Monoclinic SnGe3Si2As8 from first principles

SnGe3Si2As8 was modelled from SnGe3Si2N8 (Pm; itself made from Si3N4 by substitution) by replacing N by As.

We optimised the atoms and lattice with plane-wave PBEsol in VASP, keeping the symmetry.

Computing times, on virtual CPUs of a shared server
Method | k-points | One run
PBEsol (VASP) | 4×8×4 | 3.9 min on 4 CPUs
One run is the wall time to compute the 14-atom cell from scratch, at fixed geometry with those k-points, plus any analysis of its bands, orbitals and charges, which differs between methods.

An atom moved by 1.1 Å as the cell relaxed, so its bonds may not be those that it was built with. A machine-learned potential finds that this structure, once disturbed, distorts and gains at least 34 meV per atom. The density of states is a broadened average over interpolated bands, and can be 20% or more from the value at the Fermi level itself.

The crystal is monoclinic (Pm). Its primitive cell in fractional coordinates:
a, b, c = 10.154, 3.743, 10.274 Å; α, β, γ = 90°, 119.2°, 90°
As 0.3234 0 0.6581
As 0.6688 0.5 0.3306
As 0.6139 0 0.5939
As 0.8173 0.5 0.004
As 0.0097 0.5 0.7951
As 0.9859 0 0.3945
As 0.1846 0.5 0.2112
As 0.3984 0 0.006
Si 0.8472 0.5 0.2466
Si 0.7579 0.5 0.5912
Ge 0.2302 0 0.3844
Ge 0.1489 0 0.7631
Ge 0.3971 0.5 0.1593
Sn 0.6169 0 0.8623

Formation energy (eV/atom): PBEsol gives 0.167
Volume per atom (Å³): PBEsol gives 24.34
Density of states within 0.4 eV of E_F (states/eV per atom): PBEsol gives 0.24

It has no band gap in PBEsol, and the states at the Fermi level are mainly As p. The machine-learned potential MACE-MPA-0 has no result, as it relaxes the crystal to another structure.

In PBEsol it is unstable against its elements.